Relaxed structures: Na3Ag2F5

A uniaxial stress strained Na3Ag2F5 along [001]. Positive strain is tensile. Indices refer to the conventional cell of the ordered crystal (Immm). On the cubic axes of the simpler crystal in which Na and Ag aren't told apart, [001] is of the type <110>. The atoms and the rest of the lattice relaxed, so that the only stress is the imposed one.

Na3Ag2F5 (Immm), -2% uniaxial strain along [001], relaxed in PBE (GPAW):
{"group": "Immm", "cell": {"a": 3.412, "b": 4.88, "c": 17.105}, "sites": [["Ag", "4i", 0, 0, 0.1047], ["F", "2b", 0, 0.5, 0.5], ["F", "4j", 0, 0.5, 0.0983], ["F", "4j", 0, 0.5, 0.2883], ["Na", "2c", 0, 0, 0.5], ["Na", "4i", 0, 0, 0.3021]]}

Na3Ag2F5 (Immm), -1% uniaxial strain along [001], relaxed in PBE (GPAW):
{"group": "Immm", "cell": {"a": 3.394, "b": 4.868, "c": 17.28}, "sites": [["Ag", "4i", 0, 0, 0.1048], ["F", "2b", 0, 0.5, 0.5], ["F", "4j", 0, 0.5, 0.0984], ["F", "4j", 0, 0.5, 0.2883], ["Na", "2c", 0, 0, 0.5], ["Na", "4i", 0, 0, 0.302]]}

Na3Ag2F5 (Immm), +1% uniaxial strain along [001], relaxed in PBE (GPAW):
{"group": "Immm", "cell": {"a": 3.362, "b": 4.841, "c": 17.629}, "sites": [["Ag", "4i", 0, 0, 0.1047], ["F", "2b", 0, 0.5, 0.5], ["F", "4j", 0, 0.5, 0.0986], ["F", "4j", 0, 0.5, 0.2884], ["Na", "2c", 0, 0, 0.5], ["Na", "4i", 0, 0, 0.3015]]}

Na3Ag2F5 (Immm), +2% uniaxial strain along [001], relaxed in PBE (GPAW):
{"group": "Immm", "cell": {"a": 3.347, "b": 4.827, "c": 17.803}, "sites": [["Ag", "4i", 0, 0, 0.1047], ["F", "2b", 0, 0.5, 0.5], ["F", "4j", 0, 0.5, 0.0987], ["F", "4j", 0, 0.5, 0.2884], ["Na", "2c", 0, 0, 0.5], ["Na", "4i", 0, 0, 0.3013]]}

Na3Ag2F5 (Immm), +2% uniaxial strain along [001], other dimensions held, relaxed in PBE (GPAW):
{"group": "Immm", "cell": {"a": 3.378, "b": 4.855, "c": 17.803}, "sites": [["Ag", "4i", 0, 0, 0.1044], ["F", "2b", 0, 0.5, 0.5], ["F", "4j", 0, 0.5, 0.0989], ["F", "4j", 0, 0.5, 0.2888], ["Na", "2c", 0, 0, 0.5], ["Na", "4i", 0, 0, 0.301]]}
